Mo2TaNb3Al2C6 (Pm)

This crystal was built from TiNb2AlC3 (R3m; itself made from Nb4C3 by substitution) by replacing Ti by Mo, then replacing 25% of the Nb by Ta in an ordered pattern.

How was it computed?
r2SCAN: meta-GGA DFT (VASP), gave the structure
PBEsol: plane-wave DFT (VASP), relaxed for itself

Computing times, on virtual CPUs of a shared Intel Xeon server
Method | k-points | One run
r2SCAN (VASP) | 11×7×4 | not given
r2SCAN (GPAW) | 11×7×4 | 7.5 min on 8 CPUs
PBEsol (VASP) | 11×7×4 | not given
One run is the wall time to compute the 14-atom cell from scratch, at fixed geometry with those k-points, plus any analysis of its bands, orbitals and charges, which differs between methods.

The formation energy's elemental references include diamond-cubic C. The density of states is a broadened average over interpolated bands, and can be 20% or more from the value at the Fermi level itself. The k-mesh alone can make changes of about 3% in the density of states, so its trend here is hardly resolved.

Where are the atoms?
The crystal is monoclinic, Pm (No. 6), with a = 5.383 Å, b = 3.107 Å, c = 9.922 Å, β = 100.4°. Its sites are C 1a (0.755, 0, 0.259), 1b (0.252, 1/2, 0.260), 1a (0.996, 0, 0.990), 1b (0.498, 1/2, 0.990), 1a (0.245, 0, 0.737), 1b (0.746, 1/2, 0.737); Al 1b (0.126, 1/2, 0.875), 1a (0.625, 0, 0.874); Mo 1a (0.877, 0, 0.632), 1b (0.378, 1/2, 0.633); Ta 1b (0.875, 1/2, 0.124); Nb 1a (0.376, 0, 0.126), 1a (0.127, 0, 0.382), 1b (0.627, 1/2, 0.381).

What is known of its stability?
At 0 K, the machine-learned potential PET-MAD-S 1.6 finds it unstable against strain. Its r2SCAN energy of mixing from MoNb2AlC3 and MoTa2AlC3 in the R3m structure is −5 meV/atom.

What does the calculation predict?
Property | Method and value
Formation energy (eV/atom) | r2SCAN gives −0.288, PBEsol gives −0.238
Volume per atom (Å³) | r2SCAN gives 11.66, PBEsol gives 11.47
Density of states within 0.4 eV of E_F (states/eV per atom) | r2SCAN gives 0.35, PBEsol gives 0.36

It has no band gap in r2SCAN, and the states at the Fermi level are mainly Mo d and Nb d.